Relaxed structures: PdAl

In PdAl, one Pd atom in 16 was replaced by Na, Zr or Hf. All runs used one cell of 32 atoms, in which the atoms and the lattice relaxed.

Na substituting for Pd in PdAl (P213), 1 in 16, relaxed in r2SCAN:
{"group": "R3", "cell": {"a": 13.792, "c": 8.528}, "sites": [["Al", "3a", 0, 0, 0.5873], ["Al", "9b", 0.0054, 0.5014, 0.5921], ["Al", "9b", 0.0174, 0.3831, 0.1363], ["Al", "9b", 0.0198, 0.8766, 0.1518], ["Al", "9b", 0.031, 0.8137, 0.4699], ["Al", "9b", 0.1833, 0.7232, 0.4599], ["Na", "3a", 0, 0, 0.9073], ["Pd", "9b", 0.0487, 0.6992, 0.697], ["Pd", "9b", 0.0499, 0.1985, 0.7001], ["Pd", "9b", 0.1356, 0.0157, 0.3669], ["Pd", "9b", 0.1566, 0.4536, 0.6995], ["Pd", "9b", 0.1649, 0.3343, 0.2283]]}

Na substituting for Pd in PdAl (P213), 1 in 16, relaxed in PBEsol:
{"group": "R3", "cell": {"a": 13.757, "c": 8.494}, "sites": [["Al", "3a", 0, 0, 0.5875], ["Al", "9b", 0.0051, 0.5014, 0.5921], ["Al", "9b", 0.0177, 0.3832, 0.1363], ["Al", "9b", 0.02, 0.8776, 0.1508], ["Al", "9b", 0.0309, 0.8134, 0.4697], ["Al", "9b", 0.1836, 0.7229, 0.4605], ["Na", "3a", 0, 0, 0.9065], ["Pd", "9b", 0.0488, 0.6995, 0.6974], ["Pd", "9b", 0.0497, 0.1989, 0.6999], ["Pd", "9b", 0.1355, 0.0156, 0.3672], ["Pd", "9b", 0.1563, 0.4533, 0.6998], ["Pd", "9b", 0.165, 0.3342, 0.2283]]}

Na substituting for Pd in PdAl (P213), 1 in 16, relaxed in HSE06:
{"group": "R3", "cell": {"a": 13.794, "c": 8.525}, "sites": [["Al", "3a", 0, 0, 0.5865], ["Al", "9b", 0.0055, 0.5014, 0.5912], ["Al", "9b", 0.018, 0.3834, 0.1365], ["Al", "9b", 0.02, 0.8767, 0.152], ["Al", "9b", 0.0305, 0.8133, 0.4707], ["Al", "9b", 0.1837, 0.7234, 0.4603], ["Na", "3a", 0, 0, 0.9073], ["Pd", "9b", 0.0482, 0.6996, 0.6974], ["Pd", "9b", 0.0494, 0.1989, 0.7003], ["Pd", "9b", 0.1351, 0.0149, 0.3669], ["Pd", "9b", 0.157, 0.4536, 0.6995], ["Pd", "9b", 0.165, 0.3343, 0.2271]]}

Na substituting for Pd in PdAl (P213), 1 in 16, relaxed in HISS:
{"group": "R3", "cell": {"a": 13.764, "c": 8.511}, "sites": [["Al", "3a", 0, 0, 0.5863], ["Al", "9b", 0.0054, 0.5013, 0.591], ["Al", "9b", 0.018, 0.3834, 0.1365], ["Al", "9b", 0.02, 0.8764, 0.1524], ["Al", "9b", 0.0304, 0.8133, 0.471], ["Al", "9b", 0.1836, 0.7235, 0.4603], ["Na", "3a", 0, 0, 0.9077], ["Pd", "9b", 0.0481, 0.6995, 0.6974], ["Pd", "9b", 0.0493, 0.199, 0.7003], ["Pd", "9b", 0.1349, 0.0147, 0.3667], ["Pd", "9b", 0.157, 0.4536, 0.6994], ["Pd", "9b", 0.165, 0.3343, 0.2269]]}

Zr substituting for Pd in PdAl (P213), 1 in 16, relaxed in r2SCAN:
{"group": "R3", "cell": {"a": 13.791, "c": 8.625}, "sites": [["Al", "3a", 0, 0, 0.584], ["Al", "9b", 0.0066, 0.5021, 0.5928], ["Al", "9b", 0.0165, 0.3816, 0.1359], ["Al", "9b", 0.0195, 0.8801, 0.1602], ["Al", "9b", 0.0312, 0.8128, 0.4699], ["Al", "9b", 0.1801, 0.7252, 0.4513], ["Pd", "9b", 0.0013, 0.4972, 0.8936], ["Pd", "9b", 0.051, 0.6982, 0.6959], ["Pd", "9b", 0.0518, 0.1998, 0.7036], ["Pd", "9b", 0.1381, 0.0172, 0.3721], ["Pd", "9b", 0.1602, 0.4554, 0.6953], ["Zr", "3a", 0, 0, 0.9044]]}

Zr substituting for Pd in PdAl (P213), 1 in 16, relaxed in PBEsol:
{"group": "R3", "cell": {"a": 13.755, "c": 8.583}, "sites": [["Al", "3a", 0, 0, 0.5845], ["Al", "9b", 0.0062, 0.502, 0.5928], ["Al", "9b", 0.017, 0.3819, 0.136], ["Al", "9b", 0.02, 0.8805, 0.1584], ["Al", "9b", 0.0312, 0.8127, 0.4696], ["Al", "9b", 0.1806, 0.7246, 0.4526], ["Pd", "9b", 0.0009, 0.4974, 0.8939], ["Pd", "9b", 0.0509, 0.6986, 0.6964], ["Pd", "9b", 0.0515, 0.2001, 0.7035], ["Pd", "9b", 0.1379, 0.0171, 0.3716], ["Pd", "9b", 0.1601, 0.4552, 0.6957], ["Zr", "3a", 0, 0, 0.9041]]}

Zr substituting for Pd in PdAl (P213), 1 in 16, relaxed in HSE06:
{"group": "R3", "cell": {"a": 13.797, "c": 8.616}, "sites": [["Al", "3a", 0, 0, 0.5839], ["Al", "9b", 0.0069, 0.5022, 0.5919], ["Al", "9b", 0.017, 0.3818, 0.1363], ["Al", "9b", 0.02, 0.8795, 0.1605], ["Al", "9b", 0.0308, 0.8127, 0.4706], ["Al", "9b", 0.1805, 0.7254, 0.4512], ["Pd", "9b", 0.001, 0.497, 0.8925], ["Pd", "9b", 0.0502, 0.6983, 0.6957], ["Pd", "9b", 0.0512, 0.2001, 0.7045], ["Pd", "9b", 0.1377, 0.0165, 0.3717], ["Pd", "9b", 0.1616, 0.4562, 0.6954], ["Zr", "3a", 0, 0, 0.9055]]}

Zr substituting for Pd in PdAl (P213), 1 in 16, relaxed in HISS:
{"group": "R3", "cell": {"a": 13.769, "c": 8.6}, "sites": [["Al", "3a", 0, 0, 0.5835], ["Al", "9b", 0.0071, 0.5022, 0.5917], ["Al", "9b", 0.0169, 0.3819, 0.1364], ["Al", "9b", 0.02, 0.879, 0.161], ["Al", "9b", 0.0307, 0.8127, 0.4708], ["Al", "9b", 0.1805, 0.7256, 0.4509], ["Pd", "9b", 0.0009, 0.4968, 0.8921], ["Pd", "9b", 0.05, 0.6982, 0.6955], ["Pd", "9b", 0.0511, 0.2, 0.7046], ["Pd", "9b", 0.1376, 0.0163, 0.3715], ["Pd", "9b", 0.1616, 0.4562, 0.6955], ["Zr", "3a", 0, 0, 0.906]]}

Hf substituting for Pd in PdAl (P213), 1 in 16, relaxed in r2SCAN:
{"group": "R3", "cell": {"a": 13.787, "c": 8.612}, "sites": [["Al", "3a", 0, 0, 0.5834], ["Al", "9b", 0.0057, 0.5019, 0.5929], ["Al", "9b", 0.0164, 0.3815, 0.1359], ["Al", "9b", 0.0197, 0.8807, 0.159], ["Al", "9b", 0.0312, 0.8129, 0.47], ["Al", "9b", 0.1799, 0.725, 0.452], ["Hf", "3a", 0, 0, 0.9032], ["Pd", "9b", 0.0014, 0.4971, 0.8938], ["Pd", "9b", 0.0508, 0.6982, 0.6964], ["Pd", "9b", 0.0517, 0.199, 0.7048], ["Pd", "9b", 0.138, 0.0171, 0.372], ["Pd", "9b", 0.1612, 0.4567, 0.6944]]}

Hf substituting for Pd in PdAl (P213), 1 in 16, relaxed in PBEsol:
{"group": "R3", "cell": {"a": 13.751, "c": 8.574}, "sites": [["Al", "3a", 0, 0, 0.5838], ["Al", "9b", 0.0054, 0.5018, 0.5928], ["Al", "9b", 0.0169, 0.3817, 0.1361], ["Al", "9b", 0.0202, 0.8809, 0.1577], ["Al", "9b", 0.0311, 0.8128, 0.4698], ["Al", "9b", 0.1803, 0.7244, 0.453], ["Hf", "3a", 0, 0, 0.9031], ["Pd", "9b", 0.0011, 0.4972, 0.894], ["Pd", "9b", 0.0507, 0.6985, 0.6967], ["Pd", "9b", 0.0515, 0.1994, 0.7046], ["Pd", "9b", 0.1379, 0.017, 0.3716], ["Pd", "9b", 0.1611, 0.4565, 0.6947]]}

Hf substituting for Pd in PdAl (P213), 1 in 16, relaxed in r2SCAN+SOC:
{"group": "R3", "cell": {"a": 13.782, "c": 8.612}, "sites": [["Al", "3a", 0, 0, 0.5835], ["Al", "9b", 0.0056, 0.5018, 0.5929], ["Al", "9b", 0.0164, 0.3815, 0.1359], ["Al", "9b", 0.0197, 0.8807, 0.159], ["Al", "9b", 0.0312, 0.8129, 0.47], ["Al", "9b", 0.1799, 0.725, 0.452], ["Hf", "3a", 0, 0, 0.9031], ["Pd", "9b", 0.0014, 0.4971, 0.8938], ["Pd", "9b", 0.0508, 0.6982, 0.6964], ["Pd", "9b", 0.0518, 0.199, 0.7048], ["Pd", "9b", 0.138, 0.0171, 0.372], ["Pd", "9b", 0.1613, 0.4568, 0.6944]]}

Hf substituting for Pd in PdAl (P213), 1 in 16, relaxed in HSE06:
{"group": "R3", "cell": {"a": 13.795, "c": 8.606}, "sites": [["Al", "3a", 0, 0, 0.5827], ["Al", "9b", 0.0062, 0.5021, 0.5919], ["Al", "9b", 0.0168, 0.3817, 0.1363], ["Al", "9b", 0.0203, 0.8798, 0.1598], ["Al", "9b", 0.0306, 0.8128, 0.4708], ["Al", "9b", 0.1801, 0.7253, 0.4517], ["Hf", "3a", 0, 0, 0.9045], ["Pd", "9b", 0.001, 0.4967, 0.8926], ["Pd", "9b", 0.05, 0.6982, 0.6961], ["Pd", "9b", 0.0512, 0.1994, 0.7055], ["Pd", "9b", 0.1378, 0.0164, 0.3715], ["Pd", "9b", 0.1625, 0.4574, 0.6946]]}

Hf substituting for Pd in PdAl (P213), 1 in 16, relaxed in HISS:
{"group": "R3", "cell": {"a": 13.767, "c": 8.589}, "sites": [["Al", "3a", 0, 0, 0.5826], ["Al", "9b", 0.0064, 0.5021, 0.5918], ["Al", "9b", 0.0168, 0.3817, 0.1365], ["Al", "9b", 0.0202, 0.8794, 0.16], ["Al", "9b", 0.0306, 0.8128, 0.471], ["Al", "9b", 0.1802, 0.7255, 0.4515], ["Hf", "3a", 0, 0, 0.905], ["Pd", "9b", 0.001, 0.4967, 0.8923], ["Pd", "9b", 0.0497, 0.6981, 0.696], ["Pd", "9b", 0.0511, 0.1994, 0.7056], ["Pd", "9b", 0.1376, 0.0163, 0.3713], ["Pd", "9b", 0.1625, 0.4573, 0.6949]]}
